Relaxed structures: Co2HfSi2

One point defect at a time was put into Co2HfSi2: Si vacancy; Co-on-Hf antisite. The perfect cell has 25 atoms. Its lattice was held, and the atoms relaxed.

A neutral Si vacancy in Co2HfSi2 (I4/mmm), 25-atom cell, relaxed in PBEsol (VASP):
{"group": "I4", "cell": {"a": 8.248, "c": 9.524}, "sites": [["Co", "4b", 0, 0.5, 0.4499], ["Co", "8c", 0.0946, 0.1887, 0.9371], ["Co", "8c", 0.0954, 0.1973, 0.4577], ["Hf", "2a", 0, 0, 0.2032], ["Hf", "8c", 0.1009, 0.695, 0.6994], ["Si", "2a", 0, 0, 0.6052], ["Si", "8c", 0.0982, 0.7059, 0.0748], ["Si", "8c", 0.1032, 0.7026, 0.3236]]}

A neutral Co-on-Hf antisite in Co2HfSi2 (I4/mmm), 25-atom cell, spin-polarized, relaxed in PBEsol (VASP):
25
Lattice="1.8444 -5.5331 -4.7618 -1.8444 5.5331 -4.7618 5.5331 1.8444 -4.7618" pbc="T T T"
Co 5.515 -0.051 -11.861
Co 3.668 1.814 -11.873
Si 5.517 1.805 -10.663
Hf 3.684 -0.051 -9.509
Hf 3.651 3.645 -9.509
Si 1.792 -1.84 -8.351
Si 5.517 1.805 -8.355
Si 5.543 -1.894 -8.347
Si 1.808 1.804 -8.342
Si 1.863 5.532 -8.347
Co 5.515 -0.051 -7.158
Co 3.668 -1.871 -7.132
Co 1.84 -0.029 -7.104
Co -0.013 1.822 -7.075
Co 3.668 1.814 -7.145
Co 1.824 3.662 -7.125
Si 3.652 -3.729 -5.915
Si 3.708 -0.001 -5.91
Si 3.699 3.639 -5.91
Si -0.052 3.693 -5.906
Co 1.84 -4.716 -4.748
Hf 1.846 -1.844 -4.748
Hf 1.822 1.829 -4.748
Co 1.84 -0.029 -2.391
Co -0.013 1.822 -2.42
